Relaxed structures: VSCl

In VSCl, every S atom was replaced by O, Se or Te. Each began in the structure of VSCl, and the atoms and the lattice relaxed within its symmetry.

VSCl (C2/m), spin-polarized, relaxed in rVV10:
{"group": "C2/m", "cell": {"a": 12.081, "b": 3.272, "c": 5.822, "beta": 98.46}, "sites": [["Cl", "4i", 0.1405, 0, 0.8823], ["S", "4i", 0.1181, 0.5, 0.3713], ["V", "4i", 0.2454, 0, 0.3077]]}

VSCl (C2/m), spin-polarized, relaxed in r2SCAN+D3(BJ) (doubtful):
{"group": "C2/m", "cell": {"a": 11.913, "b": 3.464, "c": 5.875, "beta": 100.31}, "sites": [["Cl", "4i", 0.1397, 0, 0.8783], ["S", "4i", 0.1259, 0.5, 0.3696], ["V", "4i", 0.2481, 0, 0.2904]]}

VSCl (C2/m), spin-polarized, relaxed in HSE06+D3(BJ):
{"group": "C2/m", "cell": {"a": 11.713, "b": 3.245, "c": 5.661, "beta": 98.88}, "sites": [["Cl", "4i", 0.14, 0, 0.8811], ["S", "4i", 0.1178, 0.5, 0.363], ["V", "4i", 0.2442, 0, 0.3084]]}

VOCl (C2/m), spin-polarized, relaxed in rVV10:
{"group": "C2/m", "cell": {"a": 11.226, "b": 3.277, "c": 5.748, "beta": 111.65}, "sites": [["Cl", "4i", 0.1116, 0, 0.8191], ["O", "4i", 0.1702, 0.5, 0.3476], ["V", "4i", 0.239, 0, 0.2805]]}

VOCl (C2/m), spin-polarized, relaxed in r2SCAN+D3(BJ):
{"group": "C2/m", "cell": {"a": 11.18, "b": 3.209, "c": 5.729, "beta": 110.37}, "sites": [["Cl", "4i", 0.1138, 0, 0.8213], ["O", "4i", 0.1708, 0.5, 0.3555], ["V", "4i", 0.2385, 0, 0.2769]]}

VOCl (C2/m), spin-polarized, relaxed in HSE06+D3(BJ):
{"group": "C2/m", "cell": {"a": 11.051, "b": 3.181, "c": 5.714, "beta": 111.02}, "sites": [["Cl", "4i", 0.1126, 0, 0.818], ["O", "4i", 0.1681, 0.5, 0.3524], ["V", "4i", 0.2383, 0, 0.2763]]}

VSeCl (C2/m), spin-polarized, relaxed in r2SCAN+D3(BJ) (doubtful):
{"group": "C2/m", "cell": {"a": 12.632, "b": 3.561, "c": 5.96, "beta": 105.7}, "sites": [["Cl", "4i", 0.1468, 0, 0.8572], ["Se", "4i", 0.1187, 0.5, 0.3396], ["V", "4i", 0.248, 0, 0.2852]]}

VSeCl (C2/m), spin-polarized, relaxed in HSE06+D3(BJ):
{"group": "C2/m", "cell": {"a": 12.47, "b": 3.326, "c": 5.709, "beta": 105.71}, "sites": [["Cl", "4i", 0.1475, 0, 0.854], ["Se", "4i", 0.1092, 0.5, 0.3238], ["V", "4i", 0.2433, 0, 0.3045]]}

VTeCl (C2/m), relaxed in r2SCAN+D3(BJ):
{"group": "C2/m", "cell": {"a": 14.166, "b": 3.281, "c": 5.895, "beta": 106.51}, "sites": [["Cl", "4i", 0.1599, 0, 0.8524], ["Te", "4i", 0.1009, 0.5, 0.318], ["V", "4i", 0.2471, 0, 0.3088]]}

VTeCl (C2/m), relaxed in HSE06+D3(BJ):
{"group": "C2/m", "cell": {"a": 13.702, "b": 3.203, "c": 5.761, "beta": 106.87}, "sites": [["Cl", "4i", 0.1575, 0, 0.8526], ["Te", "4i", 0.0952, 0.5, 0.3157], ["V", "4i", 0.2469, 0, 0.3106]]}

VSeCl (C2/m), held on the lattice of VSCl, spin-polarized, relaxed in rVV10:
{"group": "C2/m", "cell": {"a": 12.082, "b": 3.27, "c": 5.823, "beta": 98.45}, "sites": [["Cl", "4i", 0.1419, 0, 0.8829], ["Se", "4i", 0.1043, 0.5, 0.3622], ["V", "4i", 0.2473, 0, 0.3068]]}

VSeCl (C2/m), held on the lattice of VSCl, spin-polarized, relaxed in r2SCAN+D3(BJ) (doubtful):
{"group": "C2/m", "cell": {"a": 11.912, "b": 3.465, "c": 5.876, "beta": 100.3}, "sites": [["Cl", "4i", 0.1403, 0, 0.8792], ["Se", "4i", 0.1138, 0.5, 0.3623], ["V", "4i", 0.2493, 0, 0.2852]]}

VSeCl (C2/m), held on the lattice of VSCl, spin-polarized, relaxed in HSE06+D3(BJ):
{"group": "C2/m", "cell": {"a": 11.71, "b": 3.245, "c": 5.66, "beta": 98.89}, "sites": [["Cl", "4i", 0.1422, 0, 0.8807], ["Se", "4i", 0.1045, 0.5, 0.3551], ["V", "4i", 0.2459, 0, 0.3069]]}
